Relaxed structures: CdMgC2S6

Biaxial strain was applied to CdMgC2S6 in the (0001) plane. Positive strain is tensile. The atoms and the rest of the lattice relaxed, so that the only stress is the imposed one.

CdMgC2S6 (R-3), unstable to distortion according to a learned potential, relaxed in r2SCAN (VASP):
{"group": "R-3", "cell": {"a": 5.94, "c": 18.879}, "sites": [["C", "6c", 0, 0, 0.2523], ["Cd", "3b", 0, 0, 0.5], ["Mg", "3a", 0, 0, 0], ["S", "18f", 0.0128, 0.2931, 0.7484]]}

CdMgC2S6 (R-3), -0.5% biaxial strain in the (0001) plane, relaxed in r2SCAN (VASP):
{"group": "R-3", "cell": {"a": 5.91, "c": 18.992}, "sites": [["C", "6c", 0, 0, 0.2524], ["Cd", "3b", 0, 0, 0.5], ["Mg", "3a", 0, 0, 0], ["S", "18f", 0.0129, 0.7184, 0.7483]]}

CdMgC2S6 (R-3), -0.5% biaxial strain in the (0001) plane, relaxed in PBE (VASP):
{"group": "R-3", "cell": {"a": 5.943, "c": 19.293}, "sites": [["C", "6c", 0, 0, 0.2524], ["Cd", "3b", 0, 0, 0.5], ["Mg", "3a", 0, 0, 0], ["S", "18f", 0.0131, 0.7189, 0.7483]]}

CdMgC2S6 (R-3), +0.5% biaxial strain in the (0001) plane, relaxed in r2SCAN (VASP):
{"group": "R-3", "cell": {"a": 5.969, "c": 18.771}, "sites": [["C", "6c", 0, 0, 0.2523], ["Cd", "3b", 0, 0, 0.5], ["Mg", "3a", 0, 0, 0], ["S", "18f", 0.0125, 0.2918, 0.7484]]}

CdMgC2S6 (R-3), +0.5% biaxial strain in the (0001) plane, relaxed in PBE (VASP):
{"group": "R-3", "cell": {"a": 6.003, "c": 19.068}, "sites": [["C", "6c", 0, 0, 0.2524], ["Cd", "3b", 0, 0, 0.5], ["Mg", "3a", 0, 0, 0], ["S", "18f", 0.0126, 0.7212, 0.7483]]}

CdMgC2S6 (R-3), +1% biaxial strain in the (0001) plane, relaxed in r2SCAN (VASP):
{"group": "R-3", "cell": {"a": 5.999, "c": 18.664}, "sites": [["C", "6c", 0, 0, 0.2524], ["Cd", "3b", 0, 0, 0.5], ["Mg", "3a", 0, 0, 0], ["S", "18f", 0.012, 0.2902, 0.7483]]}

CdMgC2S6 (R-3), +1% biaxial strain in the (0001) plane, relaxed in PBE (VASP):
{"group": "R-3", "cell": {"a": 6.032, "c": 18.959}, "sites": [["C", "6c", 0, 0, 0.2524], ["Cd", "3b", 0, 0, 0.5], ["Mg", "3a", 0, 0, 0], ["S", "18f", 0.0122, 0.7223, 0.7482]]}

CdMgC2S6 (R-3), +1% biaxial strain in the (0001) plane, other dimensions held, relaxed in r2SCAN (VASP):
{"group": "R-3", "cell": {"a": 5.999, "c": 18.881}, "sites": [["C", "6c", 0, 0, 0.2523], ["Cd", "3b", 0, 0, 0.5], ["Mg", "3a", 0, 0, 0], ["S", "18f", 0.0118, 0.2903, 0.7483]]}

CdMgC2S6 (R-3), +1% biaxial strain in the (0001) plane, other dimensions held, relaxed in PBE (VASP):
{"group": "R-3", "cell": {"a": 6.032, "c": 19.179}, "sites": [["C", "6c", 0, 0, 0.2524], ["Cd", "3b", 0, 0, 0.5], ["Mg", "3a", 0, 0, 0], ["S", "18f", 0.012, 0.722, 0.7482]]}
